Computed properties of BaZn2SnGe (Imm2)

This crystal was derived from BaZn2AlGe (Imm2) by replacing Al by Sn.

Method
Structure relaxed by r2SCAN in our DFT code. Relaxed separately: PBEsol (our DFT code).

Computing times, on virtual CPUs of a shared AMD EPYC server
Method | k-points | One run
r2SCAN (our DFT code) | 10×10×10 | 3 min on 1 CPU
PBEsol (our DFT code) | 10×10×10 | 91 s on 1 CPU
mBEEF (VASP) | 10×10×10 | not given
HSE06 (our DFT code) | 8×8×8 | 71 s on 6 CPUs
One run is the wall time to compute the 5-atom cell from scratch, at fixed geometry with those k-points, plus any analysis of its bands, orbitals and charges, which differs between methods.

The plasma energy is the unscreened one, from the bands' slopes on the Fermi surface, which was sampled on a fine grid of its own, and not on the k-mesh. It is not the plasmon's energy, which is shifted by transitions between bands. Among metals that have been measured, Drude fits to optical data mostly come within 10% of such values for simple and noble metals. They are up to about 40% lower for transition metals and their compounds, and lower still for strongly correlated ones. The mean over directions is a root mean square. The product ρλ of resistivity and mean free path follows from the Fermi surface alone, which was sampled on a fine grid of its own, and not on the k-mesh. It assumes one mean free path λ for all electrons, and gives neither ρ nor λ by itself. The smaller it is, the less resistivity a thin film's or wire's surfaces add. As a guide to real films it is rough: among metals that have been measured, fits to resistivity against thickness match it for some, and are larger for most, at times tenfold. The mean over directions is a harmonic one.

Structure
The crystal is orthorhombic (Imm2). Its primitive cell in POSCAR format:
BaZn2SnGe
1.0
-4.685 0 0
0 4.6343 0
2.3425 -2.3171 -5.4811
Sn Zn Ge Ba
1 2 1 1
Direct
0.7491 0.2491 0.4982
0.6214 0.6214 0.2427
0.2437 0.7437 0.4875
0.3888 0.3888 0.7776
0.9973 0.9973 0.9947

Properties
Property | Method and value
Formation energy (eV/atom) | r2SCAN gives −0.364, PBEsol gives −0.364
Volume per atom (Å³) | r2SCAN gives 23.80, PBEsol gives 23.00
Drude plasma energy (mean over directions), in eV | r2SCAN gives 3.27, PBEsol gives 3.23
Resistivity times mean free path, ρλ (mean over directions), in 10⁻¹⁶ Ω m² | r2SCAN gives 31.5, PBEsol gives 31.3

It has no band gap in r2SCAN. It has none in HSE06 either.

Stability
At 0 K, PBEsol finds it unstable against strain, though PBEsol in the program VASP finds no imaginary vibration at the zone centre.